Crystal record: Mg2HgS3 (Cc)

Mg2HgS3 was derived from Mg2HgTe3 (Cc) by replacing Te by S.

Method
The geometry is from HSE06 (our DFT code, 420 eV cutoff) under symmetry constraints. Single-point runs followed with LAK (VASP). Values from r2SCAN (our DFT code) and the machine-learned potential PET-OMAD-S follow a separate relaxation.

Computing times, on virtual CPUs of a shared Intel Xeon server
Method | k-points | One run
HSE06 (our DFT code) | 2×2×2 | 2.6 min on 1 CPU
r2SCAN (our DFT code) | 4×4×4 | 3.1 min on 2 CPUs
LAK (VASP) | 4×4×4 | not given
TASK (VASP) | 4×4×4 | not given
DD-RSH-CAM (VASP) | 2×2×2 | not given
PET-OMAD-S | n/a | under 1 s on 1 CPU
One run is the wall time to compute the 12-atom cell from scratch, at fixed geometry with those k-points, plus any analysis of its bands, orbitals and charges, which differs between methods. One run of DD-RSH-CAM (VASP) leaves out the run for its permittivity. Semilocal runs correct the energies, forces and stresses of HSE06 (our DFT code) for a coarse k-mesh, and a single run's time leaves them out.

Spin-orbit coupling is left out of the properties listed below, though the crystal holds Hg. The formation energy's elemental references include the S8 molecule. The HSE06 k-mesh is coarse, which can put its gap about 0.05 eV off.

Properties
Property | Method and value
Band gap (eV) | HSE06 gives 2.81, r2SCAN gives 2.24, LAK gives 2.54
Formation energy (eV/atom) | HSE06 gives −1.130, r2SCAN gives −1.183, PET-OMAD-S gives −1.006
Volume per atom (Å³) | HSE06 gives 23.68, r2SCAN gives 23.69, PET-OMAD-S gives 23.34
Bulk modulus (GPa) | PET-OMAD-S gives 57
Harmonic-mean electron mass (m_e) | r2SCAN gives 0.260

In HSE06 the gap is direct.

Stability
At 0 K, HSE06 finds no imaginary vibration at the zone centre.

Structure
data_Mg2HgS3
_symmetry_space_group_name_H-M 'Cc'
_symmetry_Int_Tables_number 9
_cell_length_a 7.029
_cell_length_b 12.173
_cell_length_c 7.051
_cell_angle_alpha 90
_cell_angle_beta 109.61
_cell_angle_gamma 90
loop_
_atom_site_label
_atom_site_fract_x
_atom_site_fract_y
_atom_site_fract_z
Mg1 0.0002 0.0822 0.9992
Mg2 0.003 0.2488 0.4994
S1 0.3696 0.0883 0.1147
S2 0.3729 0.7422 0.1301
S3 0.3898 0.4164 0.1303
Hg1 0.003 0.4132 0

Mg has 4 S at 2.45 Å; Hg has 4 S at 2.56 to 2.57 Å.